Relaxed structures: Nb6Si5

In Nb6Si5, one Nb atom in 24 (8-fold site) was replaced by Zr or Ta. All runs used one cell of 44 atoms, in which the atoms and the lattice relaxed.

Nb6Si5 (C2/c), relaxed in r2SCAN:
{"group": "C2/c", "cell": {"a": 9.475, "b": 16.79, "c": 5.197, "beta": 123.26}, "sites": [["Nb", "4e", 0, 0.3099, 0.25], ["Nb", "4e", 0, 0.3099, 0.75], ["Nb", "8f", 0.1177, 0.1435, 0.6179], ["Nb", "8f", 0.2475, 0.4366, 0.7478], ["Si", "4e", 0, 0.0001, 0.25], ["Si", "8f", 0.0855, 0.4373, 0.0855], ["Si", "8f", 0.2024, 0.2137, 0.2022]]}

Nb6Si5 (C2/c), relaxed in PBEsol:
{"group": "C2/c", "cell": {"a": 9.416, "b": 16.721, "c": 5.168, "beta": 123.29}, "sites": [["Nb", "4e", 0, 0.3098, 0.75], ["Nb", "4e", 0, 0.3098, 0.25], ["Nb", "8f", 0.1169, 0.1433, 0.1171], ["Nb", "8f", 0.2473, 0.4364, 0.2476], ["Si", "4e", 0, 0.0001, 0.75], ["Si", "8f", 0.0867, 0.4369, 0.5868], ["Si", "8f", 0.2022, 0.2136, 0.702]]}

Nb6Si5 (C2/c), relaxed in HSE06:
{"group": "C2/c", "cell": {"a": 9.438, "b": 16.727, "c": 5.176, "beta": 123.26}, "sites": [["Nb", "4e", 0, 0.3099, 0.75], ["Nb", "4e", 0, 0.31, 0.25], ["Nb", "8f", 0.1177, 0.1438, 0.118], ["Nb", "8f", 0.2478, 0.4364, 0.2481], ["Si", "4e", 0, 0.0002, 0.75], ["Si", "8f", 0.0856, 0.4374, 0.5856], ["Si", "8f", 0.2023, 0.2138, 0.7021]]}

Zr substituting for Nb (8-fold site) in Nb6Si5 (C2/c), 1 in 24, relaxed in r2SCAN:
44
Lattice="7.9319 0 -5.2116 7.9372 0 5.2196 -3.9686 -8.4081 -2.6098" pbc="T T T"
Si 6.344 -3.585 -5.275
Si 7.253 -7.355 -5.197
Nb 1.964 -7.339 -5.204
Nb 4.891 -6.014 -5.239
Nb 7.909 -5.199 -3.906
Zr 3.965 -3.227 -3.91
Si 7.927 -0.002 -3.908
Si 0.677 -7.355 -2.622
Si 8.607 -7.35 -2.617
Nb -1.967 -7.337 -2.604
Nb 5.966 -7.339 -2.615
Nb 3.04 -6.014 -2.581
Nb 10.962 -6 -2.625
Si 9.536 -3.599 -2.603
Nb 6.998 -2.414 -2.599
Nb 9.934 -1.068 -2.608
Si 4.649 -1.039 -2.589
Si 5.584 -4.827 -2.513
Si 1.587 -3.585 -2.545
Nb -0.001 -5.226 -1.304
Nb 7.934 -5.221 -1.3
Nb 3.964 -3.185 -1.276
Nb 11.904 -3.185 -1.324
Si 7.934 -0.002 -1.3
Si 10.284 -4.827 -0.087
Si 7.261 -7.35 0.017
Nb 1.966 -7.337 -0.004
Nb 4.906 -6 0.025
Si 2.349 -4.81 0.007
Si 6.331 -3.599 0.003
Nb 0.937 -2.406 0.013
Nb 8.87 -2.414 -0.001
Nb 5.934 -1.068 0.008
Nb 13.866 -1.063 0.003
Si 3.291 -1.048 0.016
Si 11.219 -1.039 -0.011
Nb 7.959 -5.199 1.306
Nb 3.968 -3.202 1.306
Si 7.941 -0.002 1.308
Si 5.587 -4.81 2.605
Nb 6.999 -2.406 2.599
Nb 9.94 -1.063 2.617
Si 4.645 -1.048 2.596
Si 7.937 -0.003 3.916

Zr substituting for Nb (8-fold site) in Nb6Si5 (C2/c), 1 in 24, relaxed in PBEsol:
44
Lattice="7.8792 0 -5.1806 7.8845 0 5.1887 -3.9423 -8.3735 -2.5944" pbc="T T T"
Nb 1.95 -7.306 -5.176
Si 7.196 -7.318 -5.169
Nb 4.854 -5.991 -5.202
Si 6.303 -3.571 -5.236
Nb 7.859 -5.179 -3.883
Zr 3.939 -3.212 -3.886
Si 7.875 -0.002 -3.885
Nb -1.953 -7.304 -2.59
Si 0.682 -7.318 -2.604
Nb 5.928 -7.306 -2.597
Si 8.56 -7.313 -2.598
Nb 3.024 -5.991 -2.571
Nb 10.896 -5.981 -2.604
Si 9.472 -3.582 -2.59
Nb 6.958 -2.399 -2.585
Nb 9.869 -1.067 -2.593
Si 4.628 -1.042 -2.573
Si 5.546 -4.807 -2.508
Si 1.575 -3.571 -2.537
Nb -0.001 -5.202 -1.296
Nb 7.881 -5.196 -1.292
Nb 3.938 -3.174 -1.271
Nb 11.825 -3.174 -1.313
Si 7.881 -0.002 -1.292
Si 10.216 -4.807 -0.076
Nb 1.951 -7.304 -0.002
Si 7.202 -7.313 0.014
Nb 4.866 -5.981 0.02
Si 2.336 -4.791 0.007
Si 6.291 -3.582 0.005
Nb 0.924 -2.393 0.011
Nb 8.805 -2.399 0.001
Si 3.259 -1.051 0.014
Nb 5.893 -1.067 0.008
Nb 13.772 -1.062 0.004
Si 11.134 -1.042 -0.012
Nb 7.904 -5.179 1.299
Nb 3.942 -3.189 1.298
Si 7.887 -0.002 1.301
Si 5.547 -4.791 2.589
Nb 6.959 -2.393 2.585
Si 4.625 -1.051 2.583
Nb 9.875 -1.062 2.601
Si 7.884 -0.003 3.893

Zr substituting for Nb (8-fold site) in Nb6Si5 (C2/c), 1 in 24, relaxed in HSE06:
44
Lattice="7.9025 0 -5.1902 7.9074 0 5.1977 -3.9537 -8.3759 -2.5989" pbc="T T T"
Nb 1.958 -7.309 -5.182
Si 7.226 -7.328 -5.18
Nb 4.872 -5.988 -5.216
Si 6.318 -3.575 -5.247
Nb 7.881 -5.183 -3.89
Zr 3.951 -3.21 -3.894
Si 7.898 -0.002 -3.892
Nb -1.963 -7.306 -2.593
Si 0.675 -7.328 -2.608
Nb 5.943 -7.309 -2.605
Si 8.576 -7.325 -2.603
Nb 3.029 -5.988 -2.572
Nb 10.921 -5.973 -2.616
Si 9.501 -3.586 -2.594
Nb 6.973 -2.408 -2.589
Nb 9.895 -1.066 -2.598
Si 4.632 -1.034 -2.58
Si 5.564 -4.806 -2.51
Si 1.583 -3.575 -2.54
Nb -0.001 -5.205 -1.298
Nb 7.904 -5.202 -1.295
Nb 3.95 -3.172 -1.27
Nb 11.859 -3.172 -1.319
Si 7.904 -0.003 -1.295
Si 10.245 -4.806 -0.08
Nb 1.962 -7.306 -0.004
Si 7.232 -7.325 0.013
Nb 4.888 -5.973 0.026
Si 2.341 -4.789 0.008
Si 6.308 -3.586 0.004
Nb 0.934 -2.4 0.015
Nb 8.836 -2.408 0
Nb 5.914 -1.066 0.008
Nb 13.816 -1.063 0.003
Si 3.277 -1.042 0.014
Si 11.177 -1.034 -0.009
Nb 7.927 -5.183 1.3
Nb 3.953 -3.187 1.3
Si 7.911 -0.002 1.302
Si 5.566 -4.789 2.593
Nb 6.972 -2.4 2.586
Nb 9.9 -1.063 2.605
Si 4.629 -1.042 2.587
Si 7.907 -0.005 3.899

Ta substituting for Nb (8-fold site) in Nb6Si5 (C2/c), 1 in 24, relaxed in r2SCAN:
44
Lattice="7.9195 0 -5.198 7.9209 0 5.2 -3.9604 -8.3916 -2.6" pbc="T T T"
Si 3.959 -8.389 -6.498
Nb 1.959 -7.327 -5.197
Si 7.242 -7.339 -5.2
Nb 4.891 -5.975 -5.192
Si 6.314 -3.587 -5.193
Nb 7.921 -5.202 -3.899
Ta 3.96 -3.191 -3.899
Nb -1.961 -7.327 -2.603
Si 0.677 -7.339 -2.597
Nb 5.96 -7.327 -2.601
Si 8.597 -7.34 -2.598
Nb 3.028 -5.975 -2.605
Nb 10.948 -5.983 -2.599
Si 5.563 -4.805 -2.602
Si 1.605 -3.587 -2.604
Si 9.521 -3.585 -2.6
Nb 6.984 -2.411 -2.602
Si 4.637 -1.053 -2.6
Nb 9.92 -1.064 -2.601
Si 3.96 -8.389 -1.299
Nb 0 -5.198 -1.3
Nb 7.92 -5.2 -1.299
Nb 3.961 -3.191 -1.295
Nb 11.879 -3.191 -1.302
Si 7.92 -0.002 -1.299
Nb 1.961 -7.327 0.003
Si 7.243 -7.34 0
Nb 4.892 -5.983 0.001
Si 2.357 -4.806 0.002
Si 10.277 -4.805 0.005
Si 6.319 -3.585 0.003
Nb 0.933 -2.41 0.003
Nb 8.856 -2.411 0.005
Si 3.284 -1.051 0.001
Nb 5.92 -1.064 0.003
Si 11.203 -1.053 0.002
Nb 13.839 -1.068 0.008
Nb 7.92 -5.202 1.301
Nb 3.96 -3.191 1.3
Si 5.563 -4.806 2.599
Nb 6.988 -2.41 2.598
Si 4.637 -1.051 2.6
Nb 9.922 -1.068 2.595
Si 7.921 -0.005 3.9

Ta substituting for Nb (8-fold site) in Nb6Si5 (C2/c), 1 in 24, relaxed in PBEsol:
44
Lattice="7.8671 0 -5.1709 7.8685 0 5.173 -3.9343 -8.3573 -2.5865" pbc="T T T"
Si 3.933 -8.355 -6.465
Nb 1.945 -7.294 -5.17
Si 7.184 -7.303 -5.172
Nb 4.853 -5.956 -5.166
Si 6.275 -3.572 -5.169
Nb 7.867 -5.179 -3.878
Ta 3.933 -3.179 -3.878
Nb -1.947 -7.294 -2.589
Si 0.682 -7.303 -2.585
Nb 5.922 -7.294 -2.587
Si 8.55 -7.304 -2.585
Nb 3.014 -5.956 -2.591
Nb 10.882 -5.962 -2.584
Si 5.525 -4.786 -2.585
Si 1.592 -3.572 -2.587
Si 9.457 -3.57 -2.586
Nb 6.945 -2.396 -2.588
Si 4.616 -1.055 -2.583
Nb 9.855 -1.064 -2.587
Si 3.934 -8.355 -1.292
Nb 0 -5.177 -1.293
Nb 7.868 -5.178 -1.292
Nb 3.934 -3.179 -1.287
Nb 11.801 -3.179 -1.297
Si 7.868 -0.002 -1.292
Nb 1.946 -7.294 0.003
Si 7.186 -7.304 0.001
Nb 4.853 -5.962 0.001
Si 2.342 -4.787 0.002
Si 10.21 -4.786 0.001
Si 6.278 -3.57 0.003
Nb 0.921 -2.396 0.002
Nb 8.791 -2.396 0.004
Si 3.252 -1.053 0.001
Nb 5.88 -1.064 0.003
Si 11.119 -1.055 -0.001
Nb 13.746 -1.066 0.007
Nb 7.868 -5.179 1.294
Nb 3.934 -3.179 1.294
Si 5.526 -4.787 2.585
Nb 6.948 -2.396 2.585
Si 4.616 -1.053 2.586
Nb 9.858 -1.066 2.582
Si 7.868 -0.004 3.88

Ta substituting for Nb (8-fold site) in Nb6Si5 (C2/c), 1 in 24, relaxed in HSE06:
44
Lattice="7.8891 0 -5.1779 7.8904 0 5.18 -3.9452 -8.3622 -2.59" pbc="T T T"
Si 3.944 -8.359 -6.473
Nb 1.954 -7.299 -5.176
Si 7.213 -7.314 -5.179
Nb 4.873 -5.95 -5.172
Si 6.293 -3.575 -5.177
Nb 7.89 -5.185 -3.883
Ta 3.944 -3.179 -3.884
Nb -1.956 -7.299 -2.593
Si 0.676 -7.314 -2.588
Nb 5.935 -7.299 -2.591
Si 8.565 -7.316 -2.588
Nb 3.016 -5.95 -2.595
Nb 10.906 -5.957 -2.59
Si 5.542 -4.788 -2.588
Si 1.596 -3.575 -2.591
Si 9.484 -3.574 -2.59
Nb 6.958 -2.406 -2.593
Nb 9.88 -1.063 -2.591
Si 4.621 -1.047 -2.587
Si 3.945 -8.359 -1.294
Nb 0 -5.183 -1.295
Nb 7.89 -5.183 -1.294
Nb 3.945 -3.179 -1.288
Nb 11.834 -3.179 -1.299
Si 7.89 -0.003 -1.294
Nb 1.955 -7.299 0.003
Si 7.214 -7.316 0.001
Nb 4.873 -5.957 0.002
Si 2.348 -4.788 0.002
Si 10.237 -4.788 0
Si 6.295 -3.574 0.003
Nb 0.93 -2.406 0.003
Nb 8.822 -2.406 0.006
Nb 5.899 -1.063 0.003
Nb 13.788 -1.066 0.008
Si 3.27 -1.046 0.001
Si 11.159 -1.047 -0.001
Nb 7.889 -5.185 1.296
Nb 3.945 -3.178 1.295
Si 5.542 -4.788 2.589
Nb 6.96 -2.406 2.587
Nb 9.882 -1.066 2.585
Si 4.62 -1.046 2.589
Si 7.89 -0.006 3.885
